Relaxed structures: Sb

The amount of Sc in Sb was varied, by putting it in place of one Sb atom in cells of 54, 32 and 16 atoms. In each cell the atoms and the lattice relaxed.

Sc substituting for Sb in Sb (R-3m), 1.85% Sc, relaxed in r2SCAN:
{"group": "R3m", "cell": {"a": 12.994, "c": 34.644}, "sites": [["Sb", "3a", 0, 0, 0.257], ["Sb", "3a", 0, 0, 0.4098], ["Sb", "3a", 0, 0, 0.5886], ["Sb", "3a", 0, 0, 0.7428], ["Sb", "3a", 0, 0, 0.9222], ["Sb", "9b", 0.102, 0.2039, 0.0374], ["Sb", "9b", 0.1088, 0.2176, 0.8545], ["Sb", "9b", 0.1099, 0.555, 0.3664], ["Sb", "9b", 0.1106, 0.5553, 0.8551], ["Sb", "9b", 0.1106, 0.5553, 0.1879], ["Sb", "9b", 0.111, 0.222, 0.3663], ["Sb", "9b", 0.2215, 0.4429, 0.9669], ["Sb", "9b", 0.2218, 0.1109, 0.6323], ["Sb", "9b", 0.2218, 0.4436, 0.4767], ["Sb", "9b", 0.2221, 0.4442, 0.6328], ["Sb", "9b", 0.2221, 0.4443, 0.8115], ["Sb", "9b", 0.2222, 0.1111, 0.4778], ["Sb", "18c", 0.0004, 0.3336, 0.9225], ["Sb", "18c", 0.0009, 0.3359, 0.7426], ["Sc", "3a", 0, 0, 0.0928]]}

Sc substituting for Sb in Sb (R-3m), 1.85% Sc, relaxed in PBEsol:
{"group": "R3m", "cell": {"a": 12.939, "c": 33.036}, "sites": [["Sb", "3a", 0, 0, 0.0786], ["Sb", "3a", 0, 0, 0.2555], ["Sb", "3a", 0, 0, 0.4131], ["Sb", "3a", 0, 0, 0.5884], ["Sb", "3a", 0, 0, 0.7434], ["Sb", "9b", 0.1057, 0.5529, 0.5237], ["Sb", "9b", 0.107, 0.5535, 0.3647], ["Sb", "9b", 0.1101, 0.555, 0.8584], ["Sb", "9b", 0.1101, 0.5551, 0.699], ["Sb", "9b", 0.1102, 0.5551, 0.1904], ["Sb", "9b", 0.1108, 0.2217, 0.3664], ["Sb", "9b", 0.2001, 0.1, 0.9638], ["Sb", "9b", 0.2159, 0.1079, 0.1435], ["Sb", "9b", 0.2204, 0.1102, 0.8107], ["Sb", "9b", 0.2217, 0.1109, 0.635], ["Sb", "9b", 0.2219, 0.4437, 0.9683], ["Sb", "9b", 0.2219, 0.4438, 0.1443], ["Sb", "18c", 0.0001, 0.3336, 0.4125], ["Sb", "18c", 0.0032, 0.3343, 0.5896], ["Sc", "3a", 0, 0, 0.904]]}

Sc substituting for Sb in Sb (R-3m), 1.85% Sc, relaxed in HSE06:
{"group": "R3m", "cell": {"a": 12.922, "c": 34.477}, "sites": [["Sb", "3a", 0, 0, 0.0776], ["Sb", "3a", 0, 0, 0.2572], ["Sb", "3a", 0, 0, 0.4115], ["Sb", "3a", 0, 0, 0.5902], ["Sb", "3a", 0, 0, 0.7431], ["Sb", "9b", 0.1095, 0.5547, 0.3665], ["Sb", "9b", 0.1101, 0.5551, 0.8568], ["Sb", "9b", 0.1102, 0.5551, 0.5217], ["Sb", "9b", 0.1105, 0.5553, 0.7006], ["Sb", "9b", 0.1109, 0.2218, 0.3678], ["Sb", "9b", 0.1111, 0.5555, 0.189], ["Sb", "9b", 0.204, 0.102, 0.9627], ["Sb", "9b", 0.2169, 0.1084, 0.1455], ["Sb", "9b", 0.2216, 0.4433, 0.9668], ["Sb", "9b", 0.222, 0.4439, 0.4782], ["Sb", "9b", 0.222, 0.444, 0.1455], ["Sb", "9b", 0.2221, 0.1111, 0.6336], ["Sb", "18c", 0.0001, 0.333, 0.7442], ["Sb", "18c", 0.0027, 0.3342, 0.5907], ["Sc", "3a", 0, 0, 0.9071]]}

Sc substituting for Sb in Sb (R-3m), 3.12% Sc, relaxed in r2SCAN:
{"group": "R3m", "cell": {"a": 17.305, "c": 11.515}, "sites": [["Sb", "3a", 0, 0, 0.2357], ["Sb", "9b", 0.0065, 0.5032, 0.764], ["Sb", "9b", 0.0772, 0.1545, 0.8882], ["Sb", "9b", 0.0838, 0.1675, 0.44], ["Sb", "9b", 0.1653, 0.0827, 0.1027], ["Sb", "9b", 0.1673, 0.3346, 0.5702], ["Sb", "9b", 0.1704, 0.0852, 0.5689], ["Sb", "18c", 0.0005, 0.2488, 0.2346], ["Sb", "18c", 0.0013, 0.2503, 0.7726], ["Sc", "3a", 0, 0, 0.7193]]}

Sc substituting for Sb in Sb (R-3m), 3.12% Sc, relaxed in PBEsol:
{"group": "R3m", "cell": {"a": 17.224, "c": 10.979}, "sites": [["Sb", "3a", 0, 0, 0.2433], ["Sb", "9b", 0.0111, 0.5056, 0.7532], ["Sb", "9b", 0.0753, 0.1507, 0.8891], ["Sb", "9b", 0.0829, 0.1659, 0.4398], ["Sb", "9b", 0.165, 0.0825, 0.1002], ["Sb", "9b", 0.167, 0.3341, 0.5765], ["Sb", "9b", 0.1763, 0.0881, 0.5733], ["Sb", "18c", 0.0013, 0.2507, 0.7701], ["Sb", "18c", 0.0015, 0.2489, 0.2393], ["Sc", "3a", 0, 0, 0.7035]]}

Sc substituting for Sb in Sb (R-3m), 3.12% Sc, relaxed in HSE06:
{"group": "R3m", "cell": {"a": 17.204, "c": 11.461}, "sites": [["Sb", "3a", 0, 0, 0.2357], ["Sb", "9b", 0.0068, 0.5034, 0.7639], ["Sb", "9b", 0.0773, 0.1546, 0.8889], ["Sb", "9b", 0.0837, 0.1675, 0.4396], ["Sb", "9b", 0.1654, 0.0827, 0.1026], ["Sb", "9b", 0.1672, 0.3344, 0.57], ["Sb", "9b", 0.1706, 0.0853, 0.5683], ["Sb", "18c", 0.0004, 0.2489, 0.2347], ["Sb", "18c", 0.0012, 0.2502, 0.7726], ["Sc", "3a", 0, 0, 0.7199]]}

Sc substituting for Sb in Sb (R-3m), 6.25% Sc, relaxed in r2SCAN:
{"group": "R3m", "cell": {"a": 8.641, "c": 22.626}, "sites": [["Sb", "3a", 0, 0, 0.1215], ["Sb", "3a", 0, 0, 0.3759], ["Sb", "3a", 0, 0, 0.621], ["Sb", "9b", 0.0018, 0.5009, 0.8884], ["Sb", "9b", 0.007, 0.5035, 0.1186], ["Sb", "9b", 0.0257, 0.5129, 0.6133], ["Sb", "9b", 0.1679, 0.3358, 0.72], ["Sc", "3a", 0, 0, 0.8608]]}

Sc substituting for Sb in Sb (R-3m), 6.25% Sc, relaxed in PBEsol:
{"group": "R3m", "cell": {"a": 8.581, "c": 21.78}, "sites": [["Sb", "3a", 0, 0, 0.1255], ["Sb", "3a", 0, 0, 0.3677], ["Sb", "3a", 0, 0, 0.6248], ["Sb", "9b", 0.0012, 0.5006, 0.8879], ["Sb", "9b", 0.0174, 0.5087, 0.1203], ["Sb", "9b", 0.0346, 0.5173, 0.6141], ["Sb", "9b", 0.1674, 0.3348, 0.7204], ["Sc", "3a", 0, 0, 0.8538]]}

Sc substituting for Sb in Sb (R-3m), 6.25% Sc, relaxed in HSE06:
{"group": "R3m", "cell": {"a": 8.591, "c": 22.541}, "sites": [["Sb", "3a", 0, 0, 0.1215], ["Sb", "3a", 0, 0, 0.3759], ["Sb", "3a", 0, 0, 0.6209], ["Sb", "9b", 0.0019, 0.501, 0.8886], ["Sb", "9b", 0.0081, 0.5041, 0.1184], ["Sb", "9b", 0.0265, 0.5132, 0.6133], ["Sb", "9b", 0.1679, 0.3358, 0.7201], ["Sc", "3a", 0, 0, 0.8606]]}
